CaNi2Ga9 (P6/mmm)

The starting structure is that of CaCo2Al9 (P6/mmm), with Co replaced by Ni, and Al replaced by Ga.

Method
VASP relaxed the atoms and the lattice in PBE, with PBE PAW potentials (Ca_pv, Ni_pv, Ga_d), a 520 eV cutoff, Gaussian smearing of 0.1 eV and 4×4×7 k-points along the computed cell's own vectors. The spins are collinear and spin–orbit coupling is left out, so no moment has an orbital part. An atom's moment is the part within a sphere round it, so the atoms' moments needn't add up to the cell's.

Computing times, on virtual CPUs of a shared Intel Xeon server
Method | k-points | Work | Runs | Total CPU time
PBE (VASP) | 4×4×7 | 1 cell of 12 atoms, relaxed | 7 | 5.7 h
A total includes any relaxation, mostly from another method's geometry, and further runs for band edges, spin states, other properties or references, whose cells and meshes can differ.

The PBE formation energy is against the pure elements, each relaxed by the same method, and has no fitted corrections. In a test on known compounds, such values lay typically 0.05 eV per atom from measured enthalpies, and over 0.18 in one case of ten. It doesn't show whether the crystal is stable against other compounds.

Structure
The crystal is hexagonal, P6/mmm (No. 191), with a = 7.976 Å, c = 3.898 Å. These and the sites are of the conventional cell, and the computed one has 12 atoms.

Element | Site | Position | Spin moment in PBE (μB)
Ca | 1a | 0, 0, 0 | 0.00
Ni | 2c | 1/3, 2/3, 0 | 0.00
Ga | 3f | 0, 1/2, 0 | 0.00
Ga | 6m | 0.2046, 0.4092, 1/2 | 0.00

Results
Net spin moment of the 12-atom cell: PBE gives 0.00 μB
Formation energy: PBE gives −0.274 eV/atom
Volume: PBE gives 17.90 Å³ per atom

In PBE the state given has no atom with a moment of 0.1 μB or more, and no gap or one of under 0.1 eV. Its spins started with sizes of 1.5 μB on Ni. The crystal was first relaxed from a start with parallel spins, and two other patterns of signs were then tried at that geometry. Both ended with much the same moments as the first. An order that wasn't tried may lie lower. The relaxation kept the symmetry of the atoms and their starting spins. Any distortions of under 0.02 Å were then averaged out.